Relaxed structures: Sr2HfSnO6

One point defect at a time was put into Sr2HfSnO6: O vacancy (site 2 of 3); Sr vacancy; Sn-on-Sr antisite. The perfect cell has 40 atoms. Its lattice was held, and the atoms relaxed.

A neutral O vacancy (site 2 of 3) in Sr2HfSnO6 (P21/c), 40-atom cell, relaxed in r2SCAN:
39
Lattice="-5.7429 -5.7628 0.0009 5.7429 -5.7628 -0.0009 5.7384 0 8.1238" pbc="T T T"
Sn -2.854 -8.625 0.006
Hf -0.064 -0.108 0.038
O -1.236 -7.379 0.273
O -1.542 -4.464 0.307
O 4.217 -4.439 0.282
O -1.266 -1.611 0.258
Sr 2.878 -5.971 1.963
Sr -2.798 -5.925 2.038
O 6.177 -5.623 2.02
Sr -0.092 -3.069 2.004
O 2.505 -2.77 2.014
Sr -0.067 -8.751 2.107
O 2.509 -8.537 2.064
O 0.367 -5.714 2.052
O 4.135 -4.505 3.741
O -1.264 -7.352 3.837
O 4.496 -7.368 3.804
O -1.604 -4.495 3.811
Sn 5.752 -5.751 4.04
Hf 2.848 -8.654 4.061
Sn 0.008 -5.755 4.08
Hf 2.856 -2.89 4.064
O 1.593 -7.027 4.349
O 7.346 -7.015 4.337
O 1.245 -4.137 4.325
O 6.984 -4.139 4.363
Sr 5.715 -8.471 6.01
Sr 2.894 -5.703 6.014
O 3.243 -8.673 6.111
O 5.381 -5.817 6.076
O -0.3 -5.726 6.124
Sr 8.601 -5.666 6.105
O 3.257 -2.963 6.064
Sr 5.717 -2.79 6.135
O 1.661 -6.952 7.861
O 7.39 -6.983 7.854
O 7.038 -4.127 7.863
Sn 8.304 -8.903 8.082
Hf 5.756 -5.766 8.122

A neutral O vacancy (site 2 of 3) in Sr2HfSnO6 (P21/c), 40-atom cell, relaxed in PBEsol:
39
Lattice="-5.7223 -5.7545 0.0006 5.7223 -5.7545 -0.0006 5.7182 0 8.1005" pbc="T T T"
Sn -2.845 -8.611 0.006
Hf -0.067 -0.114 0.041
O -1.207 -7.386 0.294
O -1.551 -4.48 0.336
O 4.189 -4.453 0.3
O -1.247 -1.63 0.283
Sr 2.872 -5.987 1.953
Sr -2.783 -5.937 2.026
O 0.398 -5.688 2.042
O 6.186 -5.592 2.007
Sr -0.098 -3.09 1.999
O 2.462 -2.754 2.012
Sr -0.071 -8.764 2.098
O 2.466 -8.507 2.064
O 4.099 -4.513 3.701
O -1.248 -7.361 3.799
O 4.494 -7.378 3.772
O -1.619 -4.502 3.776
Hf 2.838 -8.639 4.049
Sn 5.731 -5.742 4.026
Sn 0.007 -5.746 4.067
Hf 2.846 -2.886 4.052
O 7.337 -6.994 4.349
O 1.226 -4.113 4.344
O 1.604 -7.007 4.363
O 6.946 -4.116 4.374
Sr 5.703 -8.427 5.994
Sr 2.879 -5.664 5.995
O 3.28 -2.983 6.038
O 3.259 -8.678 6.089
O 5.334 -5.827 6.062
O -0.331 -5.741 6.112
Sr 8.561 -5.62 6.084
Sr 5.706 -2.755 6.11
O 1.672 -6.916 7.819
O 7.382 -6.948 7.812
O 6.989 -4.104 7.814
Sn 8.272 -8.887 8.057
Hf 5.736 -5.756 8.098

A neutral Sr vacancy in Sr2HfSnO6 (P21/c), 40-atom cell, spin-polarized, relaxed in r2SCAN:
39
Lattice="-5.7429 -5.7628 0.0009 5.7429 -5.7628 -0.0009 5.7384 0 8.1238" pbc="T T T"
Sn 2.869 -8.613 0.013
Hf 0.047 -5.767 0.01
Hf 5.703 -5.782 0.03
Sn 2.855 -2.874 0.016
O 4.242 -4.363 0.146
O -1.603 -4.482 0.154
O -1.212 -1.684 0.171
O -1.293 -7.346 0.26
Sr -0.037 -8.792 2.034
O 2.557 -8.793 2.017
Sr -2.823 -5.827 2.027
O 6.122 -5.703 2.042
O 0.124 -5.609 2.045
Sr -0.024 -2.982 2.03
O 2.506 -2.716 2.022
O -1.275 -7.352 3.804
O 4.554 -7.436 3.895
O -1.606 -4.487 3.906
O 4.258 -4.387 3.913
Hf 2.868 -8.575 4.026
Sn 5.737 -5.784 4.05
Hf 2.855 -2.895 4.031
Sn 0.017 -5.761 4.07
O 7.353 -7.029 4.333
O 1.261 -4.159 4.346
O 7.04 -4.192 4.325
O 1.52 -7.096 4.371
O 3.177 -8.672 6.099
Sr 5.732 -8.551 6.109
O -0.356 -5.829 6.089
O 5.402 -5.827 6.09
Sr 2.845 -5.636 6.103
Sr 8.581 -5.618 6.088
O 3.187 -2.922 6.094
Sr 5.741 -2.78 6.073
O 7.273 -7.122 7.812
O 7.019 -4.146 7.842
O 7.052 -9.963 7.853
O 1.6 -7.031 7.861

A neutral Sr vacancy in Sr2HfSnO6 (P21/c), 40-atom cell, spin-polarized, relaxed in PBEsol:
39
Lattice="-5.7223 -5.7545 0.0006 5.7223 -5.7545 -0.0006 5.7182 0 8.1005" pbc="T T T"
Sn 2.859 -8.597 0.015
Hf 0.043 -5.76 0.01
Hf 5.683 -5.775 0.028
Sn 2.844 -2.868 0.017
O -1.616 -4.497 0.176
O 4.217 -4.374 0.168
O -1.179 -1.703 0.189
O -1.267 -7.353 0.285
Sr -0.045 -8.807 2.029
O 2.508 -8.772 2.017
Sr -2.805 -5.832 2.022
O 6.125 -5.68 2.031
O 0.152 -5.596 2.034
Sr -0.031 -3.007 2.025
O 2.462 -2.697 2.02
O -1.258 -7.355 3.769
O 4.557 -7.452 3.866
O -1.618 -4.492 3.87
O 4.233 -4.382 3.879
Hf 2.858 -8.564 4.015
Sn 5.713 -5.776 4.038
Hf 2.848 -2.887 4.021
Sn 0.019 -5.753 4.057
O 7.345 -7.006 4.346
O 7.009 -4.173 4.339
O 1.534 -7.075 4.397
O 1.251 -4.139 4.351
O 3.196 -8.681 6.079
Sr 5.719 -8.514 6.089
O -0.386 -5.836 6.075
O 5.347 -5.833 6.076
Sr 2.827 -5.596 6.089
Sr 8.544 -5.581 6.065
O 3.203 -2.932 6.072
Sr 5.724 -2.756 6.054
O 7.01 -9.937 7.804
O 7.262 -7.091 7.753
O 1.613 -6.999 7.814
O 6.976 -4.131 7.801

A neutral Sn-on-Sr antisite in Sr2HfSnO6 (P21/c), 40-atom cell, relaxed in r2SCAN:
40
Lattice="-5.7429 -5.7628 0.0009 5.7429 -5.7628 -0.0009 5.7384 0 8.1238" pbc="T T T"
Sn 2.87 -8.625 0.003
Hf 0.012 -0.026 0.01
O -1.616 -4.499 0.193
O -1.214 -1.676 0.187
O -1.285 -7.386 0.305
O 4.129 -4.487 0.356
O 2.551 -8.776 2.024
Sr 0.041 -8.73 2.036
Sr -2.809 -5.784 2.029
O 6.129 -5.729 2.04
O 0.236 -5.647 2.038
Sn 2.941 -5.397 2.034
Sr -0.093 -3.011 2.033
O 2.475 -3.046 2.017
O 4.148 -4.495 3.695
O -1.276 -7.376 3.765
O 4.546 -7.428 3.88
O -1.612 -4.5 3.863
Hf 2.869 -8.602 4.045
Sn -0.004 -5.762 4.077
Sn 5.747 -5.773 4.054
Hf 2.862 -2.837 4.101
O 7.368 -7.021 4.309
O 6.995 -4.163 4.335
O 1.529 -7.088 4.413
O 1.285 -4.177 4.356
O 3.241 -8.735 6.113
Sr 5.754 -8.528 6.076
O -0.388 -5.816 6.107
O 5.356 -5.813 6.069
Sr 2.83 -5.613 6.109
Sr 8.571 -5.596 6.082
O 3.246 -2.978 6.079
Sr 5.771 -2.763 6.105
O 7.006 -9.929 7.842
O 7.288 -7.105 7.769
O 7.033 -4.171 7.825
O 1.626 -7.031 7.881
Sn 2.865 -8.623 8.105
Hf 5.745 -5.769 8.116

A neutral Sn-on-Sr antisite in Sr2HfSnO6 (P21/c), 40-atom cell, relaxed in PBEsol:
40
Lattice="-5.7223 -5.7545 0.0006 5.7223 -5.7545 -0.0006 5.7182 0 8.1005" pbc="T T T"
Sn 2.858 -8.619 0.001
Hf 0.016 -0.017 0.003
O -1.209 -1.664 0.248
O -1.243 -7.391 0.304
O -1.625 -4.514 0.251
O 4.082 -4.513 0.379
Sr 0 -8.771 2.027
O 2.485 -8.703 2.023
Sr -2.807 -5.858 2.023
Sn 2.957 -5.651 2.019
O 6.131 -5.692 2.029
O 0.341 -5.645 2.029
Sr -0.07 -3.045 2.028
O 2.438 -2.831 2.019
O 4.091 -4.521 3.667
O -1.238 -7.392 3.753
O 4.528 -7.422 3.819
O -1.624 -4.513 3.792
Hf 2.856 -8.606 4.036
Sn 5.728 -5.761 4.046
Sn 0.001 -5.755 4.064
Hf 2.847 -2.847 4.058
O 6.947 -4.127 4.345
O 1.573 -7.043 4.421
O 7.355 -6.994 4.352
O 1.25 -4.135 4.355
O 3.261 -8.751 6.09
Sr 5.745 -8.473 6.06
O -0.419 -5.821 6.09
O 5.308 -5.817 6.06
Sr 2.819 -5.574 6.085
Sr 8.537 -5.569 6.07
O 3.264 -2.993 6.061
Sr 5.754 -2.719 6.081
O 7.302 -7.048 7.739
O 6.949 -9.887 7.796
O 1.629 -6.992 7.804
O 6.971 -4.133 7.795
Sn 2.85 -8.615 8.097
Hf 5.726 -5.758 8.093
